Relaxed structures: In3GaN2As2

In In3GaN2As2, one Ga atom in 4 was replaced by Si or Cd. All runs used one cell of 32 atoms, in which the atoms and the lattice relaxed.

In3GaN2As2 (Amm2), relaxed in PBEsol:
{"group": "Amm2", "cell": {"a": 3.721, "b": 7.765, "c": 11.004}, "sites": [["As", "4e", 0.5, 0.237, 0.7412], ["Ga", "2b", 0.5, 0, 0.5988], ["In", "2b", 0.5, 0, 0.1038], ["In", "4d", 0, 0.2495, 0.4038], ["N", "2a", 0, 0, 0.5092], ["N", "2a", 0, 0, 0.9985]]}

In3GaN2As2 (Amm2), relaxed in HSE06:
{"group": "Amm2", "cell": {"a": 3.789, "b": 7.766, "c": 10.874}, "sites": [["As", "4e", 0.5, 0.2401, 0.7426], ["Ga", "2b", 0.5, 0, 0.602], ["In", "2b", 0.5, 0, 0.1008], ["In", "4d", 0, 0.2487, 0.402], ["N", "2a", 0, 0, 0.51], ["N", "2a", 0, 0, 0.998]]}

Si substituting for Ga in In3GaN2As2 (Amm2), 1 in 4, relaxed in r2SCAN:
{"group": "Imm2", "cell": {"a": 7.735, "b": 16.039, "c": 10.606}, "sites": [["As", "4c", 0.23, 0, 0.2641], ["As", "4c", 0.233, 0.5, 0.2601], ["As", "8e", 0.249, 0.2564, 0.2501], ["Ga", "2b", 0, 0.5, 0.4084], ["Ga", "4d", 0, 0.3055, 0.3634], ["In", "2a", 0, 0, 0.8999], ["In", "2b", 0, 0.5, 0.9038], ["In", "4d", 0, 0.2498, 0.911], ["In", "8e", 0.2412, 0.1183, 0.5921], ["In", "8e", 0.2419, 0.1238, 0.1069], ["N", "4d", 0, 0.0933, 0.4923], ["N", "4d", 0, 0.1242, 0.0013], ["N", "4d", 0, 0.3756, 0.9994], ["N", "4d", 0, 0.3874, 0.4974], ["Si", "2a", 0, 0, 0.4133]]}

Si substituting for Ga in In3GaN2As2 (Amm2), 1 in 4, relaxed in PBEsol:
{"group": "Imm2", "cell": {"a": 7.707, "b": 15.979, "c": 10.589}, "sites": [["As", "4c", 0.2296, 0.5, 0.7358], ["As", "4c", 0.2314, 0, 0.7397], ["As", "8e", 0.2498, 0.2436, 0.7503], ["Ga", "2a", 0, 0, 0.5891], ["Ga", "4d", 0, 0.1933, 0.6375], ["In", "2a", 0, 0, 0.0962], ["In", "2b", 0, 0.5, 0.1011], ["In", "4d", 0, 0.2503, 0.0888], ["In", "8e", 0.2414, 0.3817, 0.408], ["In", "8e", 0.2417, 0.3763, 0.8931], ["N", "4d", 0, 0.1125, 0.5009], ["N", "4d", 0, 0.1245, 0.0007], ["N", "4d", 0, 0.376, 0.9992], ["N", "4d", 0, 0.4055, 0.5082], ["Si", "2b", 0, 0.5, 0.5864]]}

Si substituting for Ga in In3GaN2As2 (Amm2), 1 in 4, relaxed in HSE06:
{"group": "Imm2", "cell": {"a": 7.716, "b": 16.016, "c": 10.622}, "sites": [["As", "4c", 0.2298, 0.5, 0.7358], ["As", "4c", 0.2326, 0, 0.7395], ["As", "8e", 0.25, 0.2569, 0.2507], ["Ga", "2a", 0, 0, 0.5897], ["Ga", "4d", 0, 0.1929, 0.638], ["In", "2a", 0, 0, 0.0963], ["In", "2b", 0, 0.5, 0.0999], ["In", "4d", 0, 0.2502, 0.0888], ["In", "8e", 0.2412, 0.3762, 0.8929], ["In", "8e", 0.2413, 0.3822, 0.4083], ["N", "4d", 0, 0.1127, 0.5019], ["N", "4d", 0, 0.1244, 0.0008], ["N", "4d", 0, 0.3756, 0.9985], ["N", "4d", 0, 0.4068, 0.5071], ["Si", "2b", 0, 0.5, 0.5859]]}

Cd substituting for Ga in In3GaN2As2 (Amm2), 1 in 4, relaxed in r2SCAN:
{"group": "Imm2", "cell": {"a": 7.718, "b": 15.121, "c": 11.126}, "sites": [["As", "4c", 0.2401, 0, 0.7468], ["As", "4c", 0.2427, 0.5, 0.7501], ["As", "8e", 0.234, 0.2534, 0.74], ["Cd", "2b", 0, 0.5, 0.5872], ["Ga", "2a", 0, 0, 0.6053], ["Ga", "4d", 0, 0.2465, 0.5961], ["In", "2a", 0, 0, 0.1011], ["In", "2b", 0, 0.5, 0.1044], ["In", "4d", 0, 0.2492, 0.1053], ["In", "8e", 0.2483, 0.1249, 0.406], ["In", "8e", 0.2496, 0.3699, 0.3995], ["N", "4d", 0, 0.1226, 0.5141], ["N", "4d", 0, 0.1254, 0.9987], ["N", "4d", 0, 0.3558, 0.4967], ["N", "4d", 0, 0.3745, 0.0022]]}

Cd substituting for Ga in In3GaN2As2 (Amm2), 1 in 4, relaxed in PBEsol:
{"group": "Imm2", "cell": {"a": 7.703, "b": 14.906, "c": 11.188}, "sites": [["As", "4c", 0.2378, 0, 0.2518], ["As", "4c", 0.2384, 0.5, 0.2538], ["As", "8e", 0.2325, 0.2458, 0.2606], ["Cd", "2a", 0, 0, 0.4164], ["Ga", "2b", 0, 0.5, 0.3963], ["Ga", "4d", 0, 0.2535, 0.4054], ["In", "2a", 0, 0, 0.8935], ["In", "2b", 0, 0.5, 0.8957], ["In", "4d", 0, 0.2509, 0.8932], ["In", "8e", 0.249, 0.3757, 0.5928], ["In", "8e", 0.2491, 0.3698, 0.0996], ["N", "4d", 0, 0.1255, 0.9972], ["N", "4d", 0, 0.1432, 0.5043], ["N", "4d", 0, 0.3747, 0.0007], ["N", "4d", 0, 0.3776, 0.4867]]}

Cd substituting for Ga in In3GaN2As2 (Amm2), 1 in 4, relaxed in HSE06:
{"group": "Imm2", "cell": {"a": 7.696, "b": 15.135, "c": 11.113}, "sites": [["As", "4c", 0.2405, 0, 0.7472], ["As", "4c", 0.2436, 0.5, 0.7511], ["As", "8e", 0.2342, 0.2535, 0.7404], ["Cd", "2b", 0, 0.5, 0.5883], ["Ga", "2a", 0, 0, 0.6049], ["Ga", "4d", 0, 0.2468, 0.5955], ["In", "2a", 0, 0, 0.1004], ["In", "2b", 0, 0.5, 0.1042], ["In", "4d", 0, 0.249, 0.1052], ["In", "8e", 0.2485, 0.1251, 0.406], ["In", "8e", 0.2496, 0.3699, 0.399], ["N", "4d", 0, 0.1227, 0.5136], ["N", "4d", 0, 0.1253, 0.9988], ["N", "4d", 0, 0.3562, 0.4963], ["N", "4d", 0, 0.3744, 0.0026]]}
